Relaxed structures: GaAl2N3

In GaAl2N3, every N atom was replaced by P, As or Sb. Each began in the structure of GaAl2N3, and the atoms and the lattice relaxed within its symmetry.

GaAl2N3 (P3m1), relaxed in PBE+D3 (Quantum ESPRESSO):
{"group": "P3m1", "cell": {"a": 3.133, "c": 7.677}, "sites": [["Al", "1b", "1/3", "2/3", 0.9975], ["Al", "1c", "2/3", "1/3", 0.6697], ["Ga", "1a", 0, 0, 0.3328], ["N", "1a", 0, 0, 0.0764], ["N", "1b", "1/3", "2/3", 0.7499], ["N", "1c", "2/3", "1/3", 0.4237]]}

GaAl2As3 (P3m1), relaxed in PBEsol (VASP):
{"group": "P3m1", "cell": {"a": 4.014, "c": 9.83}, "sites": [["Al", "1b", "1/3", "2/3", 0.0005], ["Al", "1c", "2/3", "1/3", 0.6666], ["As", "1a", 0, 0, 0.0834], ["As", "1b", "1/3", "2/3", 0.75], ["As", "1c", "2/3", "1/3", 0.4164], ["Ga", "1a", 0, 0, 0.3331]]}

GaAl2Sb3 (P3m1), relaxed in PBEsol (VASP):
{"group": "P3m1", "cell": {"a": 4.35, "c": 10.653}, "sites": [["Al", "1b", "1/3", "2/3", 0.001], ["Al", "1c", "2/3", "1/3", 0.666], ["Ga", "1a", 0, 0, 0.3332], ["Sb", "1a", 0, 0, 0.0845], ["Sb", "1b", "1/3", "2/3", 0.75], ["Sb", "1c", "2/3", "1/3", 0.4153]]}

GaAl2Sb3 (P3m1), relaxed in PBE+D3 (Quantum ESPRESSO):
{"group": "P3m1", "cell": {"a": 4.373, "c": 10.705}, "sites": [["Al", "1b", "1/3", "2/3", 0.0005], ["Al", "1c", "2/3", "1/3", 0.6666], ["Ga", "1a", 0, 0, 0.3332], ["Sb", "1a", 0, 0, 0.0834], ["Sb", "1b", "1/3", "2/3", 0.7499], ["Sb", "1c", "2/3", "1/3", 0.4165]]}
